Relaxed structures: Hf8Ga2C3N3

One point defect at a time was put into Hf8Ga2C3N3: Ga-on-C antisite (site 1 of 2); C interstitial; H interstitial. The perfect cell has 48 atoms. Its lattice was held, and the atoms relaxed.

Hf8Ga2C3N3 (P-3m1), relaxed in r2SCAN:
{"group": "P-3m1", "cell": {"a": 3.258, "c": 24.247}, "sites": [["C", "1a", 0, 0, 0], ["C", "2d", "1/3", "2/3", 0.1131], ["Ga", "2d", "1/3", "2/3", 0.7469], ["Hf", "2c", 0, 0, 0.1611], ["Hf", "2c", 0, 0, 0.3429], ["Hf", "2d", "1/3", "2/3", 0.5547], ["Hf", "2d", "1/3", "2/3", 0.9465], ["N", "1b", 0, 0, 0.5], ["N", "2d", "1/3", "2/3", 0.3944]]}

Hf8Ga2C3N3 (P-3m1), relaxed in PBEsol:
{"group": "P-3m1", "cell": {"a": 3.237, "c": 24.128}, "sites": [["C", "1a", 0, 0, 0], ["C", "2d", "1/3", "2/3", 0.1127], ["Ga", "2d", "1/3", "2/3", 0.747], ["Hf", "2c", 0, 0, 0.1609], ["Hf", "2c", 0, 0, 0.3433], ["Hf", "2d", "1/3", "2/3", 0.5544], ["Hf", "2d", "1/3", "2/3", 0.9465], ["N", "1b", 0, 0, 0.5], ["N", "2d", "1/3", "2/3", 0.3939]]}

Hf8Ga2C3N3 (P-3m1), relaxed in r2SCAN+D3(BJ)-ATM:
{"group": "P-3m1", "cell": {"a": 3.251, "c": 24.189}, "sites": [["C", "1a", 0, 0, 0], ["C", "2d", "1/3", "2/3", 0.8869], ["Ga", "2d", "1/3", "2/3", 0.2531], ["Hf", "2c", 0, 0, 0.1613], ["Hf", "2c", 0, 0, 0.3428], ["Hf", "2d", "1/3", "2/3", 0.0536], ["Hf", "2d", "1/3", "2/3", 0.4453], ["N", "1b", 0, 0, 0.5], ["N", "2d", "1/3", "2/3", 0.6057]]}

A neutral Ga-on-C antisite (site 1 of 2) in Hf8Ga2C3N3 (P-3m1), 48-atom cell, relaxed in r2SCAN:
{"group": "P-31m", "cell": {"a": 5.643, "c": 24.247}, "sites": [["C", "2c", "1/3", "2/3", 0], ["C", "6k", 0, 0.334, 0.8835], ["Ga", "1a", 0, 0, 0], ["Ga", "6k", 0, 0.3259, 0.2555], ["Hf", "2e", 0, 0, 0.1631], ["Hf", "2e", 0, 0, 0.3446], ["Hf", "4h", "1/3", "2/3", 0.166], ["Hf", "4h", "1/3", "2/3", 0.3436], ["Hf", "6k", 0, 0.3337, 0.4458], ["Hf", "6k", 0, 0.3606, 0.0586], ["N", "1b", 0, 0, 0.5], ["N", "2d", "1/3", "2/3", 0.5], ["N", "6k", 0, 0.3339, 0.6049]]}

A neutral Ga-on-C antisite (site 1 of 2) in Hf8Ga2C3N3 (P-3m1), 48-atom cell, relaxed in PBEsol:
{"group": "P-31m", "cell": {"a": 5.607, "c": 24.128}, "sites": [["C", "2c", "1/3", "2/3", 0], ["C", "6k", 0, 0.3327, 0.884], ["Ga", "1a", 0, 0, 0], ["Ga", "6k", 0, 0.3277, 0.2555], ["Hf", "2e", 0, 0, 0.1634], ["Hf", "2e", 0, 0, 0.3449], ["Hf", "4h", "1/3", "2/3", 0.166], ["Hf", "4h", "1/3", "2/3", 0.3441], ["Hf", "6k", 0, 0.3335, 0.446], ["Hf", "6k", 0, 0.3615, 0.0592], ["N", "1b", 0, 0, 0.5], ["N", "2d", "1/3", "2/3", 0.5], ["N", "6k", 0, 0.3338, 0.6053]]}

A neutral Ga-on-C antisite (site 1 of 2) in Hf8Ga2C3N3 (P-3m1), 48-atom cell, relaxed in r2SCAN+D3(BJ)-ATM:
{"group": "P-31m", "cell": {"a": 5.63, "c": 24.189}, "sites": [["C", "2c", "1/3", "2/3", 0], ["C", "6k", 0, 0.3339, 0.8835], ["Ga", "1a", 0, 0, 0], ["Ga", "6k", 0, 0.3259, 0.2554], ["Hf", "2e", 0, 0, 0.1632], ["Hf", "2e", 0, 0, 0.3444], ["Hf", "4h", "1/3", "2/3", 0.1661], ["Hf", "4h", "1/3", "2/3", 0.3434], ["Hf", "6k", 0, 0.3337, 0.4457], ["Hf", "6k", 0, 0.3605, 0.0587], ["N", "1b", 0, 0, 0.5], ["N", "2d", "1/3", "2/3", 0.5], ["N", "6k", 0, 0.3339, 0.605]]}

A neutral C interstitial in Hf8Ga2C3N3 (P-3m1), 48-atom cell, relaxed in r2SCAN:
{"group": "P31m", "cell": {"a": 5.643, "c": 24.247}, "sites": [["C", "1a", 0, 0, 0.1114], ["C", "1a", 0, 0, 0.28], ["C", "2b", "1/3", "2/3", 0.1107], ["C", "3c", 0, 0.3334, 0.9981], ["C", "3c", 0, 0.6665, 0.8853], ["Ga", "1a", 0, 0, 0.7455], ["Ga", "2b", "1/3", "2/3", 0.7456], ["Ga", "3c", 0, 0.6452, 0.2505], ["Hf", "1a", 0, 0, 0.5532], ["Hf", "1a", 0, 0, 0.9447], ["Hf", "2b", "1/3", "2/3", 0.5538], ["Hf", "2b", "1/3", "2/3", 0.9447], ["Hf", "3c", 0, 0.3226, 0.3402], ["Hf", "3c", 0, 0.3333, 0.8372], ["Hf", "3c", 0, 0.3334, 0.6559], ["Hf", "3c", 0, 0.3351, 0.1594], ["Hf", "3c", 0, 0.6655, 0.444], ["Hf", "3c", 0, 0.6671, 0.0518], ["N", "1a", 0, 0, 0.3977], ["N", "2b", "1/3", "2/3", 0.3932], ["N", "3c", 0, 0.3335, 0.499], ["N", "3c", 0, 0.6677, 0.6046]]}

A neutral C interstitial in Hf8Ga2C3N3 (P-3m1), 48-atom cell, relaxed in PBEsol:
{"group": "P31m", "cell": {"a": 5.607, "c": 24.128}, "sites": [["C", "1a", 0, 0, 0.1109], ["C", "1a", 0, 0, 0.2784], ["C", "2b", "1/3", "2/3", 0.1107], ["C", "3c", 0, 0.3334, 0.9984], ["C", "3c", 0, 0.6666, 0.8859], ["Ga", "1a", 0, 0, 0.7457], ["Ga", "2b", "1/3", "2/3", 0.7457], ["Ga", "3c", 0, 0.6431, 0.2504], ["Hf", "1a", 0, 0, 0.5528], ["Hf", "1a", 0, 0, 0.945], ["Hf", "2b", "1/3", "2/3", 0.5533], ["Hf", "2b", "1/3", "2/3", 0.945], ["Hf", "3c", 0, 0.3226, 0.3405], ["Hf", "3c", 0, 0.3333, 0.8376], ["Hf", "3c", 0, 0.3333, 0.6555], ["Hf", "3c", 0, 0.3341, 0.1596], ["Hf", "3c", 0, 0.6655, 0.4442], ["Hf", "3c", 0, 0.667, 0.0521], ["N", "1a", 0, 0, 0.3965], ["N", "2b", "1/3", "2/3", 0.3923], ["N", "3c", 0, 0.3333, 0.4988], ["N", "3c", 0, 0.6674, 0.605]]}

A neutral C interstitial in Hf8Ga2C3N3 (P-3m1), 48-atom cell, relaxed in r2SCAN+D3(BJ)-ATM:
{"group": "P31m", "cell": {"a": 5.63, "c": 24.189}, "sites": [["C", "1a", 0, 0, 0.7219], ["C", "1a", 0, 0, 0.8884], ["C", "2b", "1/3", "2/3", 0.8889], ["C", "3c", 0, 0.3335, 0.1146], ["C", "3c", 0, 0.6666, 0.0016], ["Ga", "1a", 0, 0, 0.2545], ["Ga", "2b", "1/3", "2/3", 0.2544], ["Ga", "3c", 0, 0.3567, 0.7494], ["Hf", "1a", 0, 0, 0.0551], ["Hf", "1a", 0, 0, 0.447], ["Hf", "2b", "1/3", "2/3", 0.0551], ["Hf", "2b", "1/3", "2/3", 0.4464], ["Hf", "3c", 0, 0.333, 0.9478], ["Hf", "3c", 0, 0.3346, 0.5562], ["Hf", "3c", 0, 0.6654, 0.84], ["Hf", "3c", 0, 0.6666, 0.344], ["Hf", "3c", 0, 0.6667, 0.1628], ["Hf", "3c", 0, 0.6773, 0.6601], ["N", "1a", 0, 0, 0.6029], ["N", "2b", "1/3", "2/3", 0.6072], ["N", "3c", 0, 0.3324, 0.3955], ["N", "3c", 0, 0.6665, 0.5012]]}

A neutral H interstitial in Hf8Ga2C3N3 (P-3m1), 48-atom cell, relaxed in r2SCAN:
{"group": "P31m", "cell": {"a": 5.643, "c": 24.247}, "sites": [["C", "1a", 0, 0, 0], ["C", "2b", "1/3", "2/3", 0.9998], ["C", "3c", 0, 0.3334, 0.8869], ["C", "3c", 0, 0.6701, 0.1127], ["Ga", "3c", 0, 0.3885, 0.2527], ["Ga", "3c", 0, 0.667, 0.7469], ["H", "1a", 0, 0, 0.2542], ["Hf", "1a", 0, 0, 0.1644], ["Hf", "1a", 0, 0, 0.3383], ["Hf", "1a", 0, 0, 0.6571], ["Hf", "1a", 0, 0, 0.8388], ["Hf", "2b", "1/3", "2/3", 0.1599], ["Hf", "2b", "1/3", "2/3", 0.3444], ["Hf", "2b", "1/3", "2/3", 0.6571], ["Hf", "2b", "1/3", "2/3", 0.8388], ["Hf", "3c", 0, 0.3318, 0.4454], ["Hf", "3c", 0, 0.3327, 0.0537], ["Hf", "3c", 0, 0.6666, 0.9464], ["Hf", "3c", 0, 0.6669, 0.5547], ["N", "1a", 0, 0, 0.5], ["N", "2b", "1/3", "2/3", 0.5], ["N", "3c", 0, 0.3334, 0.6057], ["N", "3c", 0, 0.6721, 0.3949]]}

A neutral H interstitial in Hf8Ga2C3N3 (P-3m1), 48-atom cell, relaxed in PBEsol:
{"group": "P31m", "cell": {"a": 5.607, "c": 24.128}, "sites": [["C", "1a", 0, 0, 0], ["C", "2b", "1/3", "2/3", 0.9999], ["C", "3c", 0, 0.3334, 0.8873], ["C", "3c", 0, 0.6697, 0.1123], ["Ga", "3c", 0, 0.3837, 0.2525], ["Ga", "3c", 0, 0.6667, 0.7471], ["H", "1a", 0, 0, 0.2539], ["Hf", "1a", 0, 0, 0.1639], ["Hf", "1a", 0, 0, 0.3392], ["Hf", "1a", 0, 0, 0.6568], ["Hf", "1a", 0, 0, 0.8391], ["Hf", "2b", "1/3", "2/3", 0.1598], ["Hf", "2b", "1/3", "2/3", 0.3446], ["Hf", "2b", "1/3", "2/3", 0.6568], ["Hf", "2b", "1/3", "2/3", 0.8391], ["Hf", "3c", 0, 0.3321, 0.4457], ["Hf", "3c", 0, 0.3329, 0.0536], ["Hf", "3c", 0, 0.6667, 0.9465], ["Hf", "3c", 0, 0.6668, 0.5545], ["N", "1a", 0, 0, 0.5], ["N", "2b", "1/3", "2/3", 0.5], ["N", "3c", 0, 0.3334, 0.6062], ["N", "3c", 0, 0.6716, 0.3943]]}

A neutral H interstitial in Hf8Ga2C3N3 (P-3m1), 48-atom cell, relaxed in r2SCAN+D3(BJ)-ATM:
{"group": "P31m", "cell": {"a": 5.63, "c": 24.189}, "sites": [["C", "1a", 0, 0, 0.0001], ["C", "2b", "1/3", "2/3", 0.0002], ["C", "3c", 0, 0.3298, 0.8873], ["C", "3c", 0, 0.6666, 0.1132], ["Ga", "3c", 0, 0.333, 0.253], ["Ga", "3c", 0, 0.6111, 0.7473], ["H", "1a", 0, 0, 0.746], ["Hf", "1a", 0, 0, 0.1614], ["Hf", "1a", 0, 0, 0.3426], ["Hf", "1a", 0, 0, 0.6619], ["Hf", "1a", 0, 0, 0.8354], ["Hf", "2b", "1/3", "2/3", 0.1614], ["Hf", "2b", "1/3", "2/3", 0.3427], ["Hf", "2b", "1/3", "2/3", 0.6557], ["Hf", "2b", "1/3", "2/3", 0.84], ["Hf", "3c", 0, 0.3331, 0.4452], ["Hf", "3c", 0, 0.3334, 0.0536], ["Hf", "3c", 0, 0.6673, 0.9463], ["Hf", "3c", 0, 0.6681, 0.5546], ["N", "1a", 0, 0, 0.5], ["N", "2b", "1/3", "2/3", 0.4999], ["N", "3c", 0, 0.3278, 0.6052], ["N", "3c", 0, 0.6666, 0.3941]]}
